Relaxed structures: Al4Hf3C6

One point defect at a time was put into Al4Hf3C6: Al-on-Hf antisite (site 2 of 2); O interstitial. The perfect cell has 52 atoms. Its lattice was held, and the atoms relaxed.

Al4Hf3C6 (R-3m), relaxed in PBEsol:
{"group": "R-3m", "cell": {"a": 3.301, "c": 48.653}, "sites": [["Al", "6c", 0, 0, 0.1476], ["Al", "6c", 0, 0, 0.2324], ["C", "6c", 0, 0, 0.0823], ["C", "6c", 0, 0, 0.1925], ["C", "6c", 0, 0, 0.306], ["Hf", "3a", 0, 0, 0], ["Hf", "6c", 0, 0, 0.3876]]}

A neutral Al-on-Hf antisite (site 2 of 2) in Al4Hf3C6 (R-3m), 52-atom cell, relaxed in PBEsol:
{"group": "R-3m", "cell": {"a": 6.603, "c": 48.653}, "sites": [["Al", "3a", 0, 0, 0], ["Al", "6c", 0, 0, 0.1476], ["Al", "6c", 0, 0, 0.2327], ["Al", "18h", 0, 0.5, 0.8525], ["Al", "18h", 0.0003, 0.5002, 0.2327], ["C", "6c", 0, 0, 0.082], ["C", "6c", 0, 0, 0.1926], ["C", "6c", 0, 0, 0.3063], ["C", "18h", 0.0001, 0.5001, 0.8074], ["C", "18h", 0.0004, 0.5002, 0.9179], ["C", "18h", 0.0011, 0.5005, 0.6937], ["Hf", "6c", 0, 0, 0.3871], ["Hf", "9e", 0, 0.5, 0], ["Hf", "18h", 0.0022, 0.5011, 0.613]]}

A neutral O interstitial in Al4Hf3C6 (R-3m), 52-atom cell, relaxed in PBEsol:
53
Lattice="6.6025 0 0 3.3013 -5.7179 0 -3.3013 1.906 -16.2177" pbc="T T T"
Hf 3.273 -3.793 -16.204
Hf 6.564 -3.798 -16.198
Hf 1.621 -0.934 -16.193
Hf 4.914 -0.94 -16.198
C 1.621 -2.837 -14.871
C 4.928 -2.837 -14.87
C -0.027 0.018 -14.871
C 3.274 0.02 -14.881
Hf -0.022 -1.882 -13.581
Hf 3.28 -1.885 -13.574
Hf -1.671 0.977 -13.574
Hf 1.627 0.978 -13.574
C 3.287 -3.784 -12.212
C 6.585 -3.788 -12.208
C 1.63 -0.929 -12.21
C 4.933 -0.926 -12.208
Al 1.638 -2.834 -11.32
Al 4.948 -2.825 -11.312
Al -0.016 0.031 -11.32
Al 3.28 0.024 -11.325
C 1.667 -2.831 -9.384
C 4.976 -2.809 -9.375
C 3.281 0.024 -9.402
C 0.002 0.054 -9.384
Al 3.33 -3.759 -9.086
Al 6.619 -3.789 -9.064
Al 1.634 -0.927 -9.097
Al 4.949 -0.896 -9.064
Al 3.268 0.017 -7.267
Al 1.683 -2.822 -7.235
Al 4.993 -2.799 -7.205
Al 0.017 0.063 -7.235
C 6.641 -3.805 -6.939
C 1.633 -0.927 -6.86
C 4.946 -0.87 -6.939
C 3.342 -3.752 -6.814
Al 6.791 -3.866 -5.026
Al 4.968 -0.709 -5.026
Al 3.23 -3.817 -4.87
Al 1.644 -0.921 -4.914
O 5.707 -2.387 -4.737
C 1.646 -2.852 -3.968
C -0.028 0.046 -3.968
C 3.292 0.031 -4.041
C 4.776 -2.924 -3.802
Hf 4.899 -4.78 -2.584
Hf 8.215 -4.751 -2.605
Hf 3.231 -1.89 -2.584
Hf 6.541 -1.905 -2.633
C 3.267 -3.796 -1.309
C 6.573 -3.802 -1.291
C 1.602 -0.945 -1.305
C 4.915 -0.929 -1.291
